Computed properties of C3H3BrN2Se3 (P21/m)

C3H3BrN2Se3 was built from C3H3BrN2O3 (P21) by replacing O by Se.

How was it computed?
We optimised the atoms and lattice with plane-wave HSE06+D3 in VASP, keeping the symmetry. For comparison we relaxed it with r2SCAN+D3(BJ) (our DFT code).

Computing times, on virtual CPUs of a shared AMD EPYC server
Method | k-points | One run
HSE06+D3 (VASP) | 3×3×3 | not given
r2SCAN+D3(BJ) (our DFT code) | 3×3×3 | 69 s on 1 CPU
mBEEF (VASP) | 3×3×3 | not given
r2SCAN+rVV10 (our DFT code) | 3×3×3 | 27 s on 2 CPUs
LC-ωPBE (VASP) | 2×2×2 | not given
One run is the wall time to compute the 24-atom cell from scratch, at fixed geometry with those k-points, plus any analysis of its bands, orbitals and charges, which differs between methods. Semilocal runs correct the energies, forces and stresses of HSE06+D3 (VASP) for a coarse k-mesh, and a single run's time leaves them out.

An atom moved by 1.2 Å as the cell relaxed, so its bonds may not be those that it was built with. The cell's proportions changed by 37% as it relaxed. The formation energy's elemental references include the Br2 molecule and diamond-cubic C. HSE06+D3 (VASP): In tests on layered crystals, this functional mostly had a layer's own lattice within 1%, but put the layers 2 to 3% too far apart. The HSE06+D3 k-mesh is coarse, which can put its gap about 0.05 eV off.

What does the calculation predict?
Property | HSE06+D3 | r2SCAN+D3(BJ)
Band gap (eV) | 2.27 | 1.53
Formation energy (eV/atom) | n/a | 0.220
Volume per atom (Å³) | 18.81 | 17.47

In HSE06+D3 the valence edge is mainly Se p. LC-ωPBE typically makes a semiconductor's gap 4.5 eV too wide. The hybrid LC-ωPBE in the program VASP disagrees on the band gap, giving 6.97 eV. Local-orbital LDA in the program CP2K disagrees on the volume per atom, giving 15.87 Å³.

What is known of its stability?
At 0 K, rVV10 in our DFT code finds it unstable, with imaginary vibration at the zone centre (down to 29i cm⁻¹). In r2SCAN+D3(BJ) it is unstable against its elements.

Where are the atoms?
data_C3H3BrN2Se3
_symmetry_space_group_name_H-M 'P21/m'
_symmetry_Int_Tables_number 11
_cell_length_a 7
_cell_length_b 7.364
_cell_length_c 8.798
_cell_angle_alpha 90
_cell_angle_beta 95.48
_cell_angle_gamma 90
loop_
_atom_site_label
_atom_site_fract_x
_atom_site_fract_y
_atom_site_fract_z
H1 0.2421 0.75 0.0623
H2 0.7001 0.1273 0.1025
C1 0.178 0.25 0.4482
C2 0.7653 0.25 0.0618
C3 0.0084 0.25 0.3419
N1 0.8443 0.25 0.3997
N2 0.145 0.25 0.5929
Se1 0.0363 0.25 0.1308
Se2 0.1165 0.75 0.3951
Se3 0.3123 0.25 0.7682
Br1 0.4234 0.25 0.3896